Crystal record: Co2ZnSi (P4/mmm)

The starting structure is a calculated one from the Alexandria database (agm003186439).

Our DFT code relaxed the cell in r2SCAN, with our DFT code's soft PAW datasets, plane waves to 500 eV, Gaussian smearing of 0.1 eV. That geometry also served for the hybrid HSE06 (our DFT code). A copy was also relaxed with PBEsol (our DFT code) and the machine-learned potential SevenNet-l3i5.

Computing times, on virtual CPUs of a shared Intel Xeon server
Method | k-points | One run
r2SCAN (our DFT code) | 13×13×6 | 42 s on 1 CPU
r2SCAN (VASP) | 13×13×6 | not given
PBEsol (our DFT code) | 13×13×6 | 32 s on 1 CPU
r2SCAN+rVV10 (our DFT code) | 13×13×6 | 26 s on 1 CPU
HSE06 (our DFT code) | 12×12×6 | 46 s on 4 CPUs
SevenNet-l3i5 | n/a | under 1 s on 1 CPU
PBEsol+DMFT (w2dynamics) | 14×14×6 | not given
One run is the wall time to compute the 4-atom cell from scratch, at fixed geometry with those k-points, plus any analysis of its bands, orbitals and charges, which differs between methods. DMFT's k-points and times are for primitive cells, which can have fewer atoms, and one run covers its bands and all the iterations of its loop.

The properties listed below are for a state with no moment on Co. The Fermi velocity is from interpolated bands, which at times puts it 10 to 20% too low. HSE06 tends to make a metal's bands too wide and its moments too large, so a GGA is often nearer to measurement. The density of states is a broadened average over interpolated bands, and can be 20% or more from the value at the Fermi level itself.

The crystal is tetragonal (P4/mmm). Its primitive cell in POSCAR format:
Co2ZnSi
1.0
2.7048 0 0
0 2.7048 0
0 0 5.9093
Si Co Zn
1 2 1
Direct
0.5 0.5 0.5
0 0 0.2769
0 0 0.7231
0.5 0.5 0

Property | r2SCAN | HSE06 | PBEsol | SevenNet-l3i5
Formation energy (eV/atom) | −0.267 | n/a | −0.440 | −0.392
Volume per atom (Å³) | 10.81 | n/a | 10.79 | 11.46
Bulk modulus (GPa) | n/a | n/a | 206 | 190
Density of states at E_F (states/eV per atom) | 0.52 | 0.39 | 0.52 | n/a
Shear modulus (GPa) | n/a | n/a | 92 | 70
Debye temperature from elasticity (K) | n/a | n/a | 507 | 447
Highest phonon at Γ (cm⁻¹) | n/a | n/a | 397 | 381
Mean Fermi velocity (10⁵ m/s) | 2.9 | 3.4 | 3.2 | n/a

It has no band gap in r2SCAN, and the states at the Fermi level are mainly Co d. It has none in HSE06 either. Dynamical mean-field theory (PBEsol+DMFT in w2dynamics; U = 7.3 eV and J = 0.88 eV on Co d) describes the paramagnet at 600 K. Such results depend on U and J. The paramagnet is a Fermi liquid. It has a mass enhancement of 1.4 and no large unscreened d moment.

At 0 K, PBEsol finds no imaginary vibration at the zone centre.